Relaxed structures: Fe5B2Si

In Fe5B2Si, one Si atom in 4 was replaced by Mn, Cd or Pt. All runs used one cell of 32 atoms, in which the atoms and the lattice relaxed.

Mn substituting for Si in Fe5B2Si (I4/mcm), 1 in 4, spin-polarized, relaxed in r2SCAN:
{"group": "C222", "cell": {"a": 7.87, "b": 10.34, "c": 7.855}, "sites": [["B", "4k", 0.25, 0.25, 0.1324], ["B", "4k", 0.25, 0.25, 0.3689], ["B", "8l", 0.1319, 0.2494, 0.7497], ["Fe", "4g", 0, 0.253, 0], ["Fe", "4h", 0, 0.2535, 0.5], ["Fe", "8l", 0.0802, 0.1164, 0.2542], ["Fe", "8l", 0.0842, 0.3894, 0.2501], ["Fe", "8l", 0.2469, 0.3849, 0.9187], ["Fe", "8l", 0.2488, 0.112, 0.5823], ["Mn", "2a", 0, 0, 0], ["Si", "2b", 0, 0.5, 0], ["Si", "2c", 0, 0.5, 0.5], ["Si", "2d", 0, 0, 0.5]]}

Mn substituting for Si in Fe5B2Si (I4/mcm), 1 in 4, spin-polarized, relaxed in HSE06:
{"group": "C222", "cell": {"a": 7.968, "b": 10.456, "c": 7.979}, "sites": [["B", "4k", 0.25, 0.25, 0.136], ["B", "4k", 0.25, 0.25, 0.3645], ["B", "8l", 0.1358, 0.2485, 0.7493], ["Fe", "4g", 0, 0.2536, 0], ["Fe", "4h", 0, 0.2529, 0.5], ["Fe", "8l", 0.0803, 0.1147, 0.255], ["Fe", "8l", 0.0841, 0.3917, 0.2507], ["Fe", "8l", 0.2459, 0.3862, 0.9185], ["Fe", "8l", 0.2494, 0.1091, 0.5829], ["Mn", "2a", 0, 0, 0], ["Si", "2b", 0, 0.5, 0], ["Si", "2c", 0, 0.5, 0.5], ["Si", "2d", 0, 0, 0.5]]}

Cd substituting for Si in Fe5B2Si (I4/mcm), 1 in 4, spin-polarized, relaxed in r2SCAN:
{"group": "C222", "cell": {"a": 7.905, "b": 10.428, "c": 7.898}, "sites": [["B", "4k", 0.25, 0.25, 0.1326], ["B", "4k", 0.25, 0.25, 0.3699], ["B", "8l", 0.1316, 0.248, 0.7478], ["Cd", "2a", 0, 0, 0], ["Fe", "4g", 0, 0.2509, 0], ["Fe", "4h", 0, 0.2538, 0.5], ["Fe", "8l", 0.0831, 0.3887, 0.2505], ["Fe", "8l", 0.0842, 0.1182, 0.2629], ["Fe", "8l", 0.237, 0.3829, 0.9143], ["Fe", "8l", 0.25, 0.3879, 0.5814], ["Si", "2b", 0, 0.5, 0], ["Si", "2c", 0, 0.5, 0.5], ["Si", "2d", 0, 0, 0.5]]}

Cd substituting for Si in Fe5B2Si (I4/mcm), 1 in 4, spin-polarized, relaxed in HSE06:
{"group": "C222", "cell": {"a": 8.021, "b": 10.534, "c": 8.0}, "sites": [["B", "4k", 0.25, 0.25, 0.1374], ["B", "4k", 0.25, 0.25, 0.3642], ["B", "8l", 0.1369, 0.2481, 0.7473], ["Cd", "2a", 0, 0, 0], ["Fe", "4g", 0, 0.2517, 0], ["Fe", "4h", 0, 0.2542, 0.5], ["Fe", "8l", 0.0825, 0.3913, 0.25], ["Fe", "8l", 0.0825, 0.116, 0.2624], ["Fe", "8l", 0.2384, 0.3855, 0.915], ["Fe", "8l", 0.2495, 0.1096, 0.5802], ["Si", "2b", 0, 0.5, 0], ["Si", "2c", 0, 0.5, 0.5], ["Si", "2d", 0, 0, 0.5]]}

Pt substituting for Si in Fe5B2Si (I4/mcm), 1 in 4, spin-polarized, relaxed in r2SCAN:
{"group": "C222", "cell": {"a": 7.911, "b": 10.359, "c": 7.917}, "sites": [["B", "4k", 0.25, 0.25, 0.1336], ["B", "4k", 0.25, 0.25, 0.3693], ["B", "8l", 0.132, 0.2491, 0.7465], ["Fe", "4g", 0, 0.2504, 0], ["Fe", "4h", 0, 0.2538, 0.5], ["Fe", "8l", 0.0828, 0.1165, 0.2597], ["Fe", "8l", 0.0831, 0.3889, 0.2504], ["Fe", "8l", 0.241, 0.384, 0.9145], ["Fe", "8l", 0.2494, 0.112, 0.5806], ["Pt", "2a", 0, 0, 0], ["Si", "2b", 0, 0.5, 0], ["Si", "2c", 0, 0.5, 0.5], ["Si", "2d", 0, 0, 0.5]]}

Pt substituting for Si in Fe5B2Si (I4/mcm), 1 in 4, spin-polarized, relaxed in HSE06:
{"group": "C222", "cell": {"a": 8.014, "b": 10.531, "c": 8.027}, "sites": [["B", "4k", 0.25, 0.25, 0.1393], ["B", "4k", 0.25, 0.25, 0.3631], ["B", "8l", 0.1376, 0.2491, 0.7459], ["Fe", "4g", 0, 0.2546, 0], ["Fe", "4h", 0, 0.2531, 0.5], ["Fe", "8l", 0.0804, 0.115, 0.2568], ["Fe", "8l", 0.0813, 0.3905, 0.25], ["Fe", "8l", 0.2446, 0.3849, 0.9181], ["Fe", "8l", 0.2497, 0.1097, 0.5802], ["Pt", "2a", 0, 0, 0], ["Si", "2b", 0, 0.5, 0], ["Si", "2c", 0, 0.5, 0.5], ["Si", "2d", 0, 0, 0.5]]}
